Orthorhombic Ca4Co13B4 from first principles

The starting structure is that of Er4Ni13C4 (Cmmm), with Ni replaced by Co, Er replaced by Ca, and C replaced by B.

VASP relaxed the atoms and the lattice in PBE, with PBE PAW potentials (B, Ca_pv, Co), a 520 eV cutoff, Gaussian smearing of 0.1 eV and 3×3×7 k-points along the computed cell's own vectors. The spins are collinear and spin–orbit coupling is left out, so no moment has an orbital part. An atom's moment is the part within a sphere round it, so the atoms' moments needn't add up to the cell's. In a test, such moments on V to Ni lay typically 0.2 to 0.4 μB from measured ordered moments.

Computing times, on virtual CPUs of a shared server
Method | k-points | Work | Runs | Total CPU time
PBE (VASP) | 3×3×7 | 1 cell of 21 atoms, relaxed | 4 | 11 h
A total includes any relaxation, mostly from another method's geometry, and further runs for band edges, spin states, other properties or references, whose cells and meshes can differ.

A machine-learned potential finds that the relaxed structure, once disturbed, distorts and gains about 33 meV per atom or more. The PBE formation energy is against the pure elements, each relaxed by the same method, and has no fitted corrections. In a test on known compounds, such values lay typically 0.05 eV per atom from measured enthalpies, and over 0.18 in one case of ten.

The crystal is orthorhombic, Cmmm (No. 65), with a = 12.073 Å, b = 12.179 Å, c = 3.915 Å. These and the sites are of the conventional cell, and the computed one has 21 atoms.

Element | Site | Position | Spin moment in PBE (μB)
B | 4f | 1/4, 1/4, 1/2 | −0.09
B | 4j | 0, 0.4331, 1/2 | −0.03
Ca | 4g | 0.3531, 0, 0 | −0.09
Ca | 4i | 0, 0.2000, 0 | −0.12
Co | 4e | 1/4, 1/4, 0 | 1.06
Co | 2d | 0, 0, 1/2 | 1.60
Co | 8q | 0.1060, 0.3166, 1/2 | 0.76
Co | 8q | 0.1800, 0.1017, 1/2 | 1.37
Co | 4g | 0.1175, 0, 0 | 1.64

Property | Method and value
Net spin moment of the 21-atom cell | PBE gives 14.31 μB
Formation energy | PBE gives 0.108 eV/atom
Volume | PBE gives 13.71 Å³ per atom

In PBE the state given has parallel spins, and no gap or one of under 0.1 eV. Its spins started with sizes of 2.5 μB on Co. The crystal was first relaxed from a start with parallel spins, and two other patterns of signs were then tried at that geometry. Both ended with much the same moments as the first. An order that wasn't tried may lie lower. The relaxation kept the symmetry of the atoms and their starting spins. Any distortions of under 0.02 Å were then averaged out.

As the formation energy is positive, the crystal is unstable against its elements in this method.